Relaxed structures: GaAlN2

One point defect at a time was put into GaAlN2: N vacancy (next to 1 Al and 3 Ga); Ga interstitial. The perfect cell has 32 atoms. Its lattice was held, and the atoms relaxed.

A neutral N vacancy (next to 1 Al and 3 Ga) in GaAlN2 (P3m1), 32-atom cell, spin-polarized, relaxed in PBEsol (VASP):
{"group": "P3m1", "cell": {"a": 6.293, "c": 10.182}, "sites": [["Al", "1a", 0, 0, 0.7463], ["Al", "1b", "1/3", "2/3", 0.5012], ["Al", "3d", 0.0017, 0.5008, 0.7474], ["Al", "3d", 0.3335, 0.1668, 0.5017], ["Ga", "1a", 0, 0, 0.2533], ["Ga", "1b", "1/3", "2/3", 0.9973], ["Ga", "3d", 0.3192, 0.1596, 0.9933], ["Ga", "3d", 0.5003, 0.0006, 0.2508], ["N", "1a", 0, 0, 0.4464], ["N", "1b", "1/3", "2/3", 0.1893], ["N", "1b", "1/3", "2/3", 0.6877], ["N", "3d", 0.0003, 0.5001, 0.9328], ["N", "3d", 0.3318, 0.1659, 0.1878], ["N", "3d", 0.3327, 0.1663, 0.6898], ["N", "3d", 0.5002, 0.0004, 0.4451]]}

A neutral Ga interstitial in GaAlN2 (P3m1), 32-atom cell, spin-polarized, relaxed in PBEsol (VASP):
33
Lattice="6.2935 0 0 -3.1467 5.4503 0 0 0 10.1823" pbc="T T T"
Ga 4.706 0.914 0.009
N 1.617 0.856 1.714
N -0.036 3.718 1.714
N 3.283 3.726 1.764
N 4.686 0.902 1.939
Ga 1.691 2.806 1.993
Ga 0.022 0.03 2.495
Ga -1.548 2.749 2.495
Ga -0.033 5.444 2.52
Ga 0.537 2.14 3.73
N -0.028 5.448 4.549
N 4.668 2.769 4.594
N 3.147 5.404 4.594
Al 4.691 0.905 5.114
Al 3.086 3.612 5.225
N 1.47 2.679 5.324
Al 1.604 0.751 5.376
Al -0.133 3.759 5.376
N 4.699 0.91 6.991
N 3.155 3.652 7.111
N 1.559 0.811 7.197
N -0.103 3.69 7.197
Al 1.532 2.715 7.462
Al 4.669 2.705 7.637
Al 3.092 5.437 7.637
Al 3.167 0.025 7.68
N 1.57 2.736 9.437
N 3.189 0.038 9.492
N 6.238 0.033 9.484
N 4.709 2.681 9.484
Ga 1.569 0.888 9.993
Ga -0.032 3.661 9.993
Ga 3.172 3.662 9.997
